Crystal record: HfMo5N6 (C2/m)

HfMo5N6 was built from ZrMo5N6 (C2/m; itself made from MoN by substitution) by replacing Zr by Hf.

The geometry is from PBEsol (Quantum ESPRESSO, 50 Ry cutoff) under symmetry constraints. Values from the machine-learned potential PET-OMAD-S follow a separate relaxation.

Computing times, on virtual CPUs of a shared server
Method | k-points | One run
PBEsol (Quantum ESPRESSO) | 10×5×10 | 2.8 min on 16 CPUs
r2SCAN (VASP) | 10×5×10 | not given
PET-OMAD-S | n/a | under 1 s on 1 CPU
One run is the wall time to compute the 12-atom cell from scratch, at fixed geometry with those k-points, plus any analysis of its bands, orbitals and charges, which differs between methods.

The density of states is a broadened average over interpolated bands, and can be 20% or more from the value at the Fermi level itself.

Formation energy (eV/atom): PBEsol gives −0.803, PET-OMAD-S gives −0.771
Volume per atom (Å³): PBEsol gives 10.06, PET-OMAD-S gives 10.10
Bulk modulus (GPa): PET-OMAD-S gives 323
Density of states within 0.4 eV of E_F (states/eV per atom): PBEsol gives 0.37

It has no band gap in PBEsol, and the states at the Fermi level are mainly Mo d.

At 0 K, PET-OMAD-S finds it unstable, with imaginary vibration in a supercell of 24 atoms (down to 174i cm⁻¹).

The crystal is monoclinic (C2/m). Its primitive cell in POSCAR format:
HfMo5N6
1.0
0 0 2.8766
-5.6721 0.0032 0
0.0134 -7.4011 -1.4383
N Hf Mo
6 1 5
Direct
0.2789 0.7459 0.5577
0.7211 0.2541 0.4423
0.6135 0.749 0.227
0.0565 0.2529 0.113
0.9435 0.7471 0.887
0.3865 0.251 0.773
0.5 0 0
0.8275 0.0003 0.655
0.8329 0.5005 0.6657
0.1725 0.9997 0.345
0.1671 0.4995 0.3343
0.5 0.5 0